Computed properties of Ta5Bi (Cmmm)

Ta5Bi was built from Nb5Bi (Cmmm) by replacing Nb by Ta.

How was it computed?
The geometry is from r2SCAN (500 eV cutoff) under symmetry constraints. Values from the hybrid HSE06, PBEsol and the machine-learned potential SevenNet-l3i5 follow a separate relaxation.

Computing times, on virtual CPUs of a shared AMD EPYC server
Method | k-points | One run
r2SCAN | 8×8×10 | 62 s on 1 CPU
PBEsol | 8×8×10 | 44 s on 1 CPU
r2SCAN+D3(BJ)-ATM | 8×8×10 | 39 s on 1 CPU
HSE06 | 7×7×8 | 72 s on 6 CPUs
SevenNet-l3i5 | n/a | under 1 s on 1 CPU
One run is the wall time to compute the 6-atom cell from scratch, at fixed geometry with those k-points, plus any analysis of its bands, orbitals and charges, which differs between methods.

HSE06 tends to make a metal's bands too wide and its moments too large, so a GGA is often nearer to measurement. The density of states is a broadened average over interpolated bands, and can be 20% or more from the value at the Fermi level itself.

What does the calculation predict?
Property | Method and value
Formation energy (eV/atom) | r2SCAN gives 0.147, HSE06 gives 0.071, PBEsol gives 0.148, SevenNet-l3i5 gives 0.223
Volume per atom (Å³) | r2SCAN gives 18.91, HSE06 gives 18.85, PBEsol gives 18.57, SevenNet-l3i5 gives 19.22
Bulk modulus (GPa) | SevenNet-l3i5 gives 170
Density of states within 0.4 eV of E_F (states/eV per atom) | r2SCAN gives 0.66, HSE06 gives 0.50, PBEsol gives 0.74

It has no band gap in r2SCAN, and the states at the Fermi level are mainly Ta d. It has none in HSE06 either.

What is known of its stability?
At 0 K, r2SCAN finds no imaginary vibration at the zone centre, though PBEsol finds almost no stiffness against one strain. In r2SCAN it is unstable against its elements.

Where are the atoms?
The crystal is orthorhombic, Cmmm (No. 65), with a = 4.645 Å, b = 13.757 Å, c = 3.552 Å. Its sites are Ta 2a (0, 0, 0), 4i (0, 0.3254, 0), 4j (0, 0.1636, 1/2); Bi 2c (0, 1/2, 1/2).